Relaxed structures: Fe3Sn

Biaxial strain was applied to Fe3Sn in the (0001) plane. Positive strain is tensile. The atoms and the rest of the lattice relaxed, so that the only stress is the imposed one.

Fe3Sn (P63/mmc), spin-polarized, relaxed in PBE (VASP):
{"group": "P6_3/mmc", "cell": {"a": 5.463, "c": 4.311}, "sites": [["Fe", "6h", 0.1507, 0.3014, 0.25], ["Sn", "2d", "1/3", "2/3", 0.75]]}

Fe3Sn (P63/mmc), -0.5% biaxial strain in the (0001) plane, spin-polarized, relaxed in PBE (VASP):
{"group": "P6_3/mmc", "cell": {"a": 5.436, "c": 4.326}, "sites": [["Fe", "6h", 0.1512, 0.3025, 0.25], ["Sn", "2d", "1/3", "2/3", 0.75]]}

Fe3Sn (P63/mmc), +0.5% biaxial strain in the (0001) plane, spin-polarized, relaxed in PBE (VASP):
{"group": "P6_3/mmc", "cell": {"a": 5.491, "c": 4.295}, "sites": [["Fe", "6h", 0.1501, 0.3002, 0.25], ["Sn", "2d", "1/3", "2/3", 0.75]]}

Fe3Sn (P63/mmc), +1% biaxial strain in the (0001) plane, spin-polarized, relaxed in PBE (VASP):
{"group": "P6_3/mmc", "cell": {"a": 5.518, "c": 4.28}, "sites": [["Fe", "6h", 0.1495, 0.2991, 0.25], ["Sn", "2d", "1/3", "2/3", 0.75]]}

Fe3Sn (P63/mmc), +1% biaxial strain in the (0001) plane, other dimensions held, spin-polarized, relaxed in PBE (VASP):
{"group": "P6_3/mmc", "cell": {"a": 5.518, "c": 4.311}, "sites": [["Fe", "6h", 0.1495, 0.2991, 0.25], ["Sn", "2d", "1/3", "2/3", 0.75]]}
